Relaxed structures: LiGeSe2

In LiGeSe2, one Se atom in 24 (site 3 of 6) was replaced by S or Te. All runs used one cell of 48 atoms, in which the atoms and the lattice relaxed.

LiGeSe2 (P-1), relaxed in HSE06:
{"group": "P-1", "cell": {"a": 6.909, "b": 8.77, "c": 10.743, "alpha": 73.75, "beta": 75.74, "gamma": 68.44}, "sites": [["Ge", "2i", 0.0407, 0.027, 0.2953], ["Ge", "2i", 0.0524, 0.7425, 0.5968], ["Ge", "2i", 0.0667, 0.6163, 0.9464], ["Li", "1a", 0, 0, 0], ["Li", "1f", 0.5, 0, 0.5], ["Li", "2i", 0.004, 0.3518, 0.6912], ["Li", "2i", 0.4705, 0.3139, 0.176], ["Se", "2i", 0.2291, 0.3281, 0.4183], ["Se", "2i", 0.2382, 0.1411, 0.0965], ["Se", "2i", 0.2419, 0.018, 0.7473], ["Se", "2i", 0.259, 0.664, 0.0698], ["Se", "2i", 0.2733, 0.5317, 0.7447], ["Se", "2i", 0.2933, 0.7829, 0.3967]]}

LiGeSe2 (P-1), relaxed in r2SCAN:
{"group": "P-1", "cell": {"a": 6.864, "b": 8.739, "c": 10.715, "alpha": 74.25, "beta": 76.15, "gamma": 68.95}, "sites": [["Ge", "2i", 0.0408, 0.0276, 0.2947], ["Ge", "2i", 0.0524, 0.742, 0.5961], ["Ge", "2i", 0.0674, 0.616, 0.9471], ["Li", "1a", 0, 0, 0], ["Li", "1f", 0.5, 0, 0.5], ["Li", "2i", 0.01, 0.3524, 0.6911], ["Li", "2i", 0.4698, 0.3136, 0.1763], ["Se", "2i", 0.2309, 0.329, 0.4202], ["Se", "2i", 0.2396, 0.1419, 0.0958], ["Se", "2i", 0.244, 0.018, 0.7485], ["Se", "2i", 0.2608, 0.6643, 0.0716], ["Se", "2i", 0.2738, 0.5304, 0.7443], ["Se", "2i", 0.2954, 0.7855, 0.3969]]}

S substituting for Se (site 3 of 6) in LiGeSe2 (P-1), 1 in 24, relaxed in HSE06:
48
Lattice="-3.713 8.1344 0.0084 -4.2768 2.102 10.1382 10.0852 8.2075 0.0786" pbc="T T T"
Li 10.083 8.208 0.08
Ge 0.916 3.245 0.569
Ge 4.085 11.406 0.602
Se 4.106 5.595 0.727
Se 7.259 13.752 0.791
Se -1.352 9.5 0.998
Se 5.545 9.536 1.026
Li 1.022 11.052 1.846
Li 7.891 11.133 1.864
Se 0.286 4.368 2.622
Se 2.119 8.557 2.607
Se 5.31 16.739 2.648
Se 3.451 12.524 2.658
Ge -2.563 8.987 3.012
Ge 4.326 9.017 3.038
Li 2.839 5.976 3.174
Li 6.012 14.131 3.218
Se -1.336 7.21 4.021
Se 5.551 7.247 4.068
Ge -2.195 11.098 4.131
Ge 4.69 11.126 4.16
Se 0.012 11.723 4.313
Se 6.896 11.755 4.332
Li -2.134 1.059 5.074
Li 1.056 9.282 5.214
Se -4.81 6.696 5.901
Se 2.071 6.746 5.953
Ge -2.599 7.302 6.054
Ge 4.285 7.342 6.103
Se -3.46 11.187 6.165
Se 3.409 11.214 6.189
Li -3.911 4.318 7.007
Li -0.715 12.401 7.069
Ge -2.227 9.411 7.172
Ge 4.661 9.456 7.211
Se -3.217 1.716 7.58
Se -1.357 5.914 7.559
S -0.146 9.862 7.594
Se 1.818 14.076 7.607
Li -5.795 7.318 8.365
Li 1.068 7.474 8.366
Se -3.422 8.9 9.191
Se 3.457 8.946 9.228
Se -5.164 4.695 9.435
Se -1.981 12.831 9.471
Ge -1.982 7.02 9.621
Ge 1.181 15.191 9.66
Li -1.036 10.274 10.104

S substituting for Se (site 3 of 6) in LiGeSe2 (P-1), 1 in 24, relaxed in PBEsol:
48
Lattice="-3.6371 8.036 -0.023 -4.2035 2.0311 10.0455 9.7116 8.0312 -0.0279" pbc="T T T"
Li 0.001 0 0.001
Ge 0.834 3.18 0.516
Ge 3.856 11.211 0.485
Se -2.674 5.519 0.748
Se 4.023 5.527 0.728
Se -1.312 9.357 0.913
Se 5.359 9.357 0.903
Li 0.902 10.898 1.767
Li 7.56 10.922 1.753
Se 1.901 8.395 2.477
Se 3.225 12.36 2.542
Se 4.946 16.436 2.451
Se 0.199 4.331 2.571
Ge -2.546 8.844 2.927
Ge 4.118 8.837 2.915
Li 2.666 5.848 3.097
Li 5.689 13.865 3.067
Se -1.27 7.084 3.932
Se 5.389 7.079 3.933
Ge 4.468 10.946 4.047
Ge -2.199 10.954 4.056
Se 6.684 11.562 4.233
Se 0.017 11.568 4.25
Li -2.098 1.02 5.026
Li 0.928 9.088 5.087
Se -4.819 6.537 5.764
Se 1.844 6.543 5.778
Ge -2.598 7.133 5.938
Ge 4.064 7.14 5.945
Se -3.515 11.009 6.07
Se 3.147 11.006 6.061
Li -3.822 4.229 6.923
Li -0.757 12.186 6.922
Ge -2.247 9.239 7.067
Ge 4.425 9.249 7.071
Se -1.344 5.736 7.447
Se 1.679 13.767 7.425
Se -3.069 1.667 7.547
S -0.155 9.678 7.489
Li -5.686 7.184 8.246
Li 0.949 7.295 8.208
Se -3.47 8.743 9.088
Se 3.191 8.75 9.087
Se -2.134 12.565 9.242
Se 4.545 12.582 9.247
Ge -1.984 6.88 9.505
Ge 1.037 14.916 9.479
Li -1.115 10.067 9.947

S substituting for Se (site 3 of 6) in LiGeSe2 (P-1), 1 in 24, relaxed in r2SCAN:
48
Lattice="-3.7191 8.1407 -0.0027 -4.2823 2.0904 10.1513 9.9791 8.1578 0.0294" pbc="T T T"
Li -0.001 0.001 0.001
Ge 0.889 3.237 0.541
Ge 4.002 11.378 0.55
Se 4.063 5.58 0.724
Se 7.164 13.717 0.759
Se -1.369 9.499 0.966
Se 5.476 9.506 0.977
Li 0.96 11.036 1.812
Li 7.785 11.082 1.811
Se 0.265 4.361 2.612
Se 2.042 8.529 2.568
Se 3.373 12.505 2.617
Se 5.178 16.689 2.581
Ge -2.589 8.987 2.987
Ge 4.25 8.986 2.996
Li 2.758 5.945 3.159
Li 5.872 14.079 3.171
Se -1.348 7.226 4.023
Se 5.491 7.228 4.042
Ge -2.231 11.089 4.119
Ge 4.607 11.091 4.121
Se -0.022 11.706 4.295
Se 6.815 11.712 4.292
Li -2.138 1.051 5.08
Li 0.988 9.244 5.182
Se -4.844 6.681 5.891
Se 1.988 6.702 5.921
Ge -2.631 7.28 6.053
Ge 4.202 7.296 6.073
Se -3.518 11.156 6.15
Se 3.313 11.153 6.152
Li -3.894 4.311 7.004
Li -0.748 12.379 7.038
Ge -2.268 9.387 7.168
Ge 4.571 9.402 7.19
Se -3.199 1.708 7.6
Se -1.389 5.873 7.554
S -0.185 9.834 7.584
Se 1.725 14.022 7.57
Li -5.806 7.314 8.37
Li 1.007 7.435 8.35
Se -3.477 8.882 9.193
Se 3.353 8.897 9.213
Se -5.187 4.676 9.418
Se -2.061 12.796 9.424
Ge -2.019 6.999 9.619
Ge 1.089 15.148 9.634
Li -1.099 10.241 10.089

Te substituting for Se (site 3 of 6) in LiGeSe2 (P-1), 1 in 24, relaxed in HSE06:
48
Lattice="-3.7581 8.1696 0.0446 -4.3377 2.1525 10.2258 10.1284 8.2075 0.078" pbc="T T T"
Li 3.123 8.178 0.155
Ge 0.882 3.265 0.567
Ge 4.094 11.467 0.657
Se 4.062 5.576 0.776
Se 7.29 13.776 0.818
Se -1.433 9.551 1.049
Se 5.517 9.575 1.101
Li 7.908 11.145 1.89
Li 0.908 11.169 1.852
Se 0.242 4.376 2.624
Se 2.124 8.573 2.638
Se 3.467 12.582 2.716
Se 5.305 16.749 2.701
Ge -2.626 9.039 3.076
Ge 4.325 9.065 3.123
Li 2.836 5.94 3.187
Li 6.005 14.148 3.24
Se -1.355 7.302 4.129
Se 5.574 7.299 4.134
Ge -2.268 11.159 4.179
Ge 4.711 11.186 4.225
Se -0.055 11.754 4.306
Se 6.928 11.781 4.344
Li 0.894 9.057 4.996
Li -5.922 9.242 5.147
Se -4.862 6.73 5.967
Se 2.096 6.731 5.983
Ge -2.662 7.377 6.152
Ge 4.294 7.398 6.161
Se -3.563 11.242 6.202
Se 3.507 11.347 6.291
Li -4.051 4.35 7.082
Li -0.808 12.67 7.18
Ge -2.317 9.499 7.259
Ge 4.675 9.512 7.277
Se -3.239 1.742 7.639
Se -1.422 5.975 7.656
Te 0.098 9.978 7.716
Se 1.766 14.164 7.716
Li -5.879 7.381 8.438
Li 1.088 7.271 8.495
Se -3.52 8.97 9.28
Se 3.473 8.997 9.299
Se -5.256 4.741 9.531
Se -2.057 12.958 9.622
Ge -2.069 7.089 9.707
Ge 1.146 15.28 9.778
Li -8.081 10.321 10.269

Te substituting for Se (site 3 of 6) in LiGeSe2 (P-1), 1 in 24, relaxed in PBEsol:
48
Lattice="-3.6824 8.0695 -0.0004 -4.2639 2.0642 10.1162 9.733 8.0189 -0.0488" pbc="T T T"
Li 2.97 8.032 0.061
Ge 0.806 3.197 0.521
Ge 3.853 11.242 0.509
Se -2.681 5.542 0.766
Se 3.992 5.5 0.755
Se -1.387 9.402 0.944
Se 5.327 9.374 0.948
Li 7.557 10.915 1.759
Li 0.82 10.967 1.771
Se 1.89 8.405 2.484
Se 4.905 16.444 2.461
Se 0.172 4.344 2.581
Se 3.21 12.386 2.567
Ge -2.617 8.896 2.964
Ge 4.103 8.874 2.967
Li 2.657 5.813 3.097
Li 5.678 13.882 3.072
Se -1.337 7.143 3.993
Se 5.382 7.108 3.962
Ge -2.266 11.005 4.094
Ge 4.466 10.99 4.086
Se -0.041 11.589 4.249
Se 6.691 11.579 4.233
Li 0.799 8.93 4.873
Li 7.593 9.041 4.996
Se 1.841 6.53 5.772
Se -4.883 6.568 5.804
Ge -2.674 7.204 6.008
Ge 4.051 7.171 5.969
Se -3.618 11.067 6.094
Se 3.188 11.1 6.122
Li -3.934 4.263 6.982
Li -0.904 12.409 6.953
Ge -2.342 9.323 7.134
Ge 4.403 9.282 7.103
Se -1.436 5.774 7.511
Se 1.606 13.825 7.483
Se -3.106 1.69 7.595
Te 0.083 9.77 7.594
Li 0.974 7.068 8.312
Li -5.772 7.228 8.292
Se -3.568 8.78 9.15
Se 3.179 8.752 9.124
Se -2.218 12.634 9.348
Se 4.477 12.604 9.308
Ge -2.066 6.922 9.567
Ge 0.988 14.964 9.551
Li -7.934 10.134 10.114

Te substituting for Se (site 3 of 6) in LiGeSe2 (P-1), 1 in 24, relaxed in r2SCAN:
48
Lattice="-3.7631 8.1792 0.0316 -4.3473 2.137 10.237 10.0271 8.1645 0.0222" pbc="T T T"
Li 3.067 8.161 0.12
Ge 0.857 3.255 0.548
Ge 4.017 11.439 0.599
Se 4.03 5.561 0.77
Se 7.206 13.748 0.778
Se -1.447 9.549 1.017
Se 5.457 9.546 1.046
Li 0.865 11.146 1.823
Li 7.804 11.101 1.839
Se 0.223 4.378 2.617
Se 2.048 8.555 2.597
Se 5.171 16.715 2.624
Se 3.385 12.566 2.665
Ge -2.656 9.042 3.048
Ge 4.251 9.041 3.073
Li 2.755 5.916 3.167
Li 5.881 14.111 3.191
Se -1.39 7.299 4.11
Se 5.51 7.278 4.095
Ge -2.294 11.154 4.158
Ge 4.63 11.157 4.176
Se -0.08 11.75 4.293
Se 6.847 11.751 4.311
Li 0.856 9.055 4.975
Li 7.855 9.227 5.129
Se -4.906 6.718 5.949
Se 2.012 6.694 5.94
Ge -2.705 7.357 6.139
Ge 4.212 7.352 6.121
Se -3.61 11.218 6.179
Se 3.396 11.279 6.234
Li -4.025 4.35 7.082
Li -0.86 12.643 7.129
Ge -2.359 9.476 7.248
Ge 4.582 9.46 7.245
Se -1.471 5.936 7.644
Se -3.231 1.738 7.658
Te 0.059 9.953 7.705
Se 1.676 14.118 7.668
Li -5.891 7.376 8.437
Li 1.033 7.235 8.472
Se -3.572 8.942 9.275
Se 3.374 8.94 9.275
Se -5.285 4.721 9.518
Se -2.138 12.918 9.571
Ge -2.105 7.06 9.71
Ge 1.061 15.235 9.745
Li -8.096 10.314 10.267
